Relaxed structures: MgCeSn

Biaxial strain was applied to MgCeSn in the (100) plane. Positive strain is tensile. Indices refer to the conventional cell of the ordered crystal (I4/mmm). The atoms and the rest of the lattice relaxed, so that the only stress is the imposed one.

MgCeSn (I4/mmm), spin-polarized, relaxed in r2SCAN (doubtful):
{"group": "I4/mmm", "cell": {"a": 4.528, "c": 16.435}, "sites": [["Ce", "4e", 0, 0, 0.1666], ["Mg", "4c", 0, 0.5, 0], ["Sn", "4e", 0, 0, 0.3702]]}

MgCeSn (I4/mmm), +1% biaxial strain in the (100) plane, spin-polarized, relaxed in PBEsol:
{"group": "Immm", "cell": {"a": 4.392, "b": 4.47, "c": 16.261}, "sites": [["Ce", "4i", 0, 0, 0.1683], ["Mg", "2b", 0, 0.5, 0.5], ["Mg", "2d", 0, 0.5, 0], ["Sn", "4i", 0, 0, 0.3675]]}

MgCeSn (I4/mmm), +1% biaxial strain in the (100) plane, spin-polarized, relaxed in r2SCAN:
{"group": "Immm", "cell": {"a": 4.498, "b": 4.572, "c": 16.604}, "sites": [["Ce", "4i", 0, 0, 0.1664], ["Mg", "2b", 0, 0.5, 0.5], ["Mg", "2d", 0, 0.5, 0], ["Sn", "4i", 0, 0, 0.3702]]}

MgCeSn (I4/mmm), +1% biaxial strain in the (100) plane, spin-polarized, relaxed in HSE06:
{"group": "Immm", "cell": {"a": 4.502, "b": 4.579, "c": 16.567}, "sites": [["Ce", "4i", 0, 0, 0.1653], ["Mg", "2b", 0, 0.5, 0.5], ["Mg", "2d", 0, 0.5, 0], ["Sn", "4i", 0, 0, 0.3696]]}

MgCeSn (I4/mmm), +2% biaxial strain in the (100) plane, spin-polarized, relaxed in PBEsol:
{"group": "Immm", "cell": {"a": 4.359, "b": 4.514, "c": 16.422}, "sites": [["Ce", "4i", 0, 0, 0.1686], ["Mg", "2b", 0, 0.5, 0.5], ["Mg", "2d", 0, 0.5, 0], ["Sn", "4i", 0, 0, 0.3676]]}

MgCeSn (I4/mmm), +2% biaxial strain in the (100) plane, spin-polarized, relaxed in r2SCAN:
{"group": "Immm", "cell": {"a": 4.47, "b": 4.617, "c": 16.769}, "sites": [["Ce", "4i", 0, 0, 0.1662], ["Mg", "2b", 0, 0.5, 0.5], ["Mg", "2d", 0, 0.5, 0], ["Sn", "4i", 0, 0, 0.3701]]}

MgCeSn (I4/mmm), +2% biaxial strain in the (100) plane, spin-polarized, relaxed in HSE06:
{"group": "Immm", "cell": {"a": 4.471, "b": 4.624, "c": 16.731}, "sites": [["Ce", "4i", 0, 0, 0.1652], ["Mg", "2b", 0, 0.5, 0.5], ["Mg", "2d", 0, 0.5, 0], ["Sn", "4i", 0, 0, 0.3695]]}

MgCeSn (I4/mmm), +3% biaxial strain in the (100) plane, spin-polarized, relaxed in PBEsol:
{"group": "Immm", "cell": {"a": 4.326, "b": 4.558, "c": 16.583}, "sites": [["Ce", "4i", 0, 0, 0.1689], ["Mg", "2b", 0, 0.5, 0.5], ["Mg", "2d", 0, 0.5, 0], ["Sn", "4i", 0, 0, 0.3676]]}

MgCeSn (I4/mmm), +3% biaxial strain in the (100) plane, spin-polarized, relaxed in r2SCAN:
{"group": "Immm", "cell": {"a": 4.443, "b": 4.663, "c": 16.933}, "sites": [["Ce", "4i", 0, 0, 0.1659], ["Mg", "2b", 0, 0.5, 0.5], ["Mg", "2d", 0, 0.5, 0], ["Sn", "4i", 0, 0, 0.37]]}

MgCeSn (I4/mmm), +3% biaxial strain in the (100) plane, spin-polarized, relaxed in HSE06:
{"group": "Immm", "cell": {"a": 4.443, "b": 4.669, "c": 16.895}, "sites": [["Ce", "4i", 0, 0, 0.1649], ["Mg", "2b", 0, 0.5, 0.5], ["Mg", "2d", 0, 0.5, 0], ["Sn", "4i", 0, 0, 0.3694]]}

MgCeSn (I4/mmm), +3% biaxial strain in the (100) plane, other dimensions held, spin-polarized, relaxed in PBEsol:
{"group": "Immm", "cell": {"a": 4.426, "b": 4.558, "c": 16.583}, "sites": [["Ce", "4i", 0, 0, 0.1678], ["Mg", "2b", 0, 0.5, 0.5], ["Mg", "2d", 0, 0.5, 0], ["Sn", "4i", 0, 0, 0.3669]]}

MgCeSn (I4/mmm), +3% biaxial strain in the (100) plane, other dimensions held, spin-polarized, relaxed in r2SCAN:
{"group": "Immm", "cell": {"a": 4.527, "b": 4.663, "c": 16.933}, "sites": [["Ce", "4i", 0, 0, 0.1653], ["Mg", "2b", 0, 0.5, 0.5], ["Mg", "2d", 0, 0.5, 0], ["Sn", "4i", 0, 0, 0.3696]]}

MgCeSn (I4/mmm), +3% biaxial strain in the (100) plane, other dimensions held, spin-polarized, relaxed in HSE06:
{"group": "Immm", "cell": {"a": 4.533, "b": 4.669, "c": 16.895}, "sites": [["Ce", "4i", 0, 0, 0.1643], ["Mg", "2b", 0, 0.5, 0.5], ["Mg", "2d", 0, 0.5, 0], ["Sn", "4i", 0, 0, 0.3689]]}
